Computed properties of Ga7NSb6 (I-4m2)

Ga7NSb6 was modelled from Ga7NAs6 (I-4m2; itself made from GaAs by substitution) by replacing As by Sb.

Structure relaxed by r2SCAN in our DFT code. Relaxed separately: PBEsol (our DFT code) and the machine-learned potential PET-OMAD-S.

Computing times, on virtual CPUs of a shared AMD EPYC server
Method | k-points | One run
r2SCAN (our DFT code) | 8×8×8 | 3.4 min on 2 CPUs
PBEsol (our DFT code) | 8×8×8 | 3.7 min on 2 CPUs
TM (VASP) | 8×8×8 | not given
r2SCAN+SOC (our DFT code) | 8×8×8 | 4.2 min on 6 CPUs
HSE06 (our DFT code) | 8×8×8 | 3.4 min on 16 CPUs
PET-OMAD-S | n/a | 1.3 s on 1 CPU
One run is the wall time to compute the 14-atom cell from scratch, at fixed geometry with those k-points, plus any analysis of its bands, orbitals and charges, which differs between methods.

A machine-learned potential finds that this structure, once disturbed, distorts and gains at least 36 meV per atom. The density of states is a broadened average over interpolated bands, and can be 20% or more from the value at the Fermi level itself.

The crystal is tetragonal, I-4m2 (No. 119), with a = 4.188 Å, c = 41.073 Å. Its sites are N 2d (1/2, 0, 1/4); Ga 4e (0, 0, 0.3461), 4e (0, 0, 0.0769), 2b (0, 0, 1/2), 4e (0, 0, 0.2302); Sb 4f (0, 1/2, 0.0384), 4f (1/2, 0, 0.1153), 4f (0, 1/2, 0.1917).

Property | Method and value
Formation energy (eV/atom) | r2SCAN gives −0.064, PBEsol gives 0.017, PET-OMAD-S gives 0.003
Volume per atom (Å³) | r2SCAN gives 25.73, PBEsol gives 25.44, PET-OMAD-S gives 25.33
Density of states within 0.4 eV of E_F (states/eV per atom) | r2SCAN gives 0.10, PBEsol gives 0.15
Highest phonon at Γ (cm⁻¹) | r2SCAN gives 308, PBEsol gives 280, PET-OMAD-S gives 336

It has no band gap in r2SCAN, and the states at the Fermi level are mainly Sb p and Ga p.

At 0 K, r2SCAN finds it unstable, with imaginary vibration at the zone centre (down to 151i cm⁻¹).